Relaxed structures: W4S5Se3

The S and Se atoms of W4S5Se3 were arranged in different patterns on the sites that they share. All patterns used one cell of 12 atoms with 8 of these sites, and the atoms and the lattice relaxed.

W4S5Se3 (Cm), Cm order with 45% unlike pairs, relaxed in PBE+D3(BJ) (VASP):
{"group": "Cm", "cell": {"a": 12.877, "b": 6.406, "c": 5.547, "beta": 106.7}, "sites": [["S", "2a", 0.1272, 0.5, 0.7508], ["S", "2a", 0.1299, 0, 0.7527], ["S", "2a", 0.3765, 0.5, 0.5848], ["S", "4b", 0.1276, 0.2506, 0.2524], ["Se", "2a", 0.3626, 0, 0.5746], ["Se", "4b", 0.3628, 0.2521, 0.0751], ["W", "2a", 0.0023, 0.5, 0.0019], ["W", "2a", 0.0033, 0, 0.9992], ["W", "4b", 0.0026, 0.2477, 0.5031]]}

W4S5Se3 (Cm), Cm order with 55% unlike pairs, relaxed in PBE+D3(BJ) (VASP):
{"group": "Cm", "cell": {"a": 12.956, "b": 6.407, "c": 5.542, "beta": 105.91}, "sites": [["S", "2a", 0.1309, 0.5, 0.7518], ["S", "2a", 0.1335, 0, 0.7535], ["S", "2a", 0.3824, 0.5, 0.5922], ["S", "4b", 0.3843, 0.252, 0.0932], ["Se", "2a", 0.3691, 0, 0.5834], ["Se", "4b", 0.1465, 0.251, 0.2607], ["W", "2a", 0.0073, 0.5, 0.0061], ["W", "2a", 0.0083, 0, 0.0032], ["W", "4b", 0.008, 0.2476, 0.507]]}

W4S5Se3 (P1), relaxed in PBE+D3(BJ) (VASP):
12
Lattice="6.4499 -3.174 -0.0795 6.4775 3.2304 -0.0721 -1.5012 -0.0011 5.3403" pbc="T T T"
W 0.093 -0.028 0.011
W 6.566 0.058 -0.041
Se 4.66 -1.559 0.384
S 4.808 1.634 0.419
Se 7.938 -1.595 1.305
S 7.817 1.636 1.273
W 5.791 -1.588 2.649
W 5.815 1.643 2.613
S 10.51 0.052 3.01
S 4.077 0.044 3.103
S 0.593 -0.016 4.009
Se 7.221 0.03 3.975
